Relaxed structures: CaF2

The crystal structure of CaF2 was changed from fluorite to rutile, Pnma, Pnnm or P63/mmc. The composition was held, and the atoms and the lattice relaxed within each structure's symmetry.

CaF2 (P42/mnm), relaxed in r2SCAN:
{"group": "P4_2/mnm", "cell": {"a": 5.165, "c": 3.561}, "sites": [["Ca", "2a", 0, 0, 0], ["F", "4f", 0.1925, 0.8075, 0.5]]}

CaF2 (P42/mnm), relaxed in r2SCAN+D4:
{"group": "P4_2/mnm", "cell": {"a": 5.154, "c": 3.557}, "sites": [["Ca", "2a", 0, 0, 0], ["F", "4f", 0.1925, 0.8075, 0.5]]}

CaF2 (Pnma), relaxed in r2SCAN:
{"group": "Pnma", "cell": {"a": 5.927, "b": 3.563, "c": 6.972}, "sites": [["Ca", "4c", 0.2492, 0.25, 0.889], ["F", "4c", 0.021, 0.75, 0.6645], ["F", "4c", 0.1427, 0.75, 0.0739]]}

CaF2 (Pnma), relaxed in r2SCAN+D4:
{"group": "Pnma", "cell": {"a": 5.914, "b": 3.554, "c": 6.959}, "sites": [["Ca", "4c", 0.249, 0.25, 0.8885], ["F", "4c", 0.0215, 0.75, 0.6649], ["F", "4c", 0.1429, 0.75, 0.0736]]}

CaF2 (Pnnm), relaxed in r2SCAN:
{"group": "Pnnm", "cell": {"a": 5.162, "b": 5.168, "c": 3.561}, "sites": [["Ca", "2a", 0, 0, 0], ["F", "4g", 0.188, 0.8031, 0.5]]}

CaF2 (Pnnm), relaxed in r2SCAN+D4:
{"group": "Pnnm", "cell": {"a": 5.148, "b": 5.159, "c": 3.557}, "sites": [["Ca", "2a", 0, 0, 0], ["F", "4g", 0.1881, 0.8032, 0.5]]}

CaF2 (P63/mmc), unstable to distortion according to a learned potential, relaxed in r2SCAN:
{"group": "P6_3/mmc", "cell": {"a": 3.861, "c": 5.58}, "sites": [["Ca", "2c", "1/3", "2/3", 0.25], ["F", "2a", 0, 0, 0], ["F", "2d", "1/3", "2/3", 0.75]]}

CaF2 (P63/mmc), unstable to distortion according to a learned potential, relaxed in r2SCAN+D4:
{"group": "P6_3/mmc", "cell": {"a": 3.858, "c": 5.545}, "sites": [["Ca", "2c", "1/3", "2/3", 0.25], ["F", "2a", 0, 0, 0], ["F", "2d", "1/3", "2/3", 0.75]]}
